Computed properties of Mg3Zn3As4 (P-42m)

This crystal was derived from Cd3Zn3As4 (P-42m; itself made from Cd3As2 by substitution) by replacing Cd by Mg.

r2SCAN: meta-GGA DFT (VASP), gave the structure
PBE: plane-wave DFT (VASP), relaxed for itself
PET-OMat-S: machine-learned potential, relaxed for itself

Computing times, on virtual CPUs of a shared server
Method | k-points | One run
r2SCAN (VASP) | 5×5×5 | 5.5 min on 1 CPU
PBE (VASP) | 5×5×5 | 80 s on 1 CPU
PET-OMat-S | n/a | under 1 s on 1 CPU
One run is the wall time to compute the 10-atom cell from scratch, at fixed geometry with those k-points, plus any analysis of its bands, orbitals and charges, which differs between methods.

A machine-learned potential finds that this structure, once disturbed, distorts and gains at least 124 meV per atom.

Property | Method and value
Band gap (eV) | r2SCAN gives 0.39, PBE gives 0.00
Formation energy (eV/atom) | r2SCAN gives −0.320, PBE gives −0.208, PET-OMat-S gives −0.201
Volume per atom (Å³) | r2SCAN gives 21.61, PBE gives 22.44, PET-OMat-S gives 22.56
Harmonic-mean electron mass (m_e) | r2SCAN gives 0.184

In r2SCAN the gap is direct; the valence edge is mainly As p.

At 0 K, PET-OMat-S finds it unstable, with imaginary vibration at the zone centre (down to 64i cm⁻¹).

The crystal is tetragonal (P-42m). Its primitive cell in JSON:
{"lattice_angstrom": [[6.0302, 0.0, 0.0], [0.0, 6.0302, 0.0], [0.0, 0.0, 5.9424]], "species": ["Zn", "Zn", "Zn", "As", "As", "As", "As", "Mg", "Mg", "Mg"], "fractional": [[0.5, 0.0, 0.5], [0.0, 0.5, 0.5], [0.0, 0.0, 0.5], [0.2476, 0.7524, 0.2619], [0.7524, 0.7524, 0.7381], [0.2476, 0.2476, 0.7381], [0.7524, 0.2476, 0.2619], [0.0, 0.5, 0.0], [0.5, 0.0, 0.0], [0.5, 0.5, 0.0]]}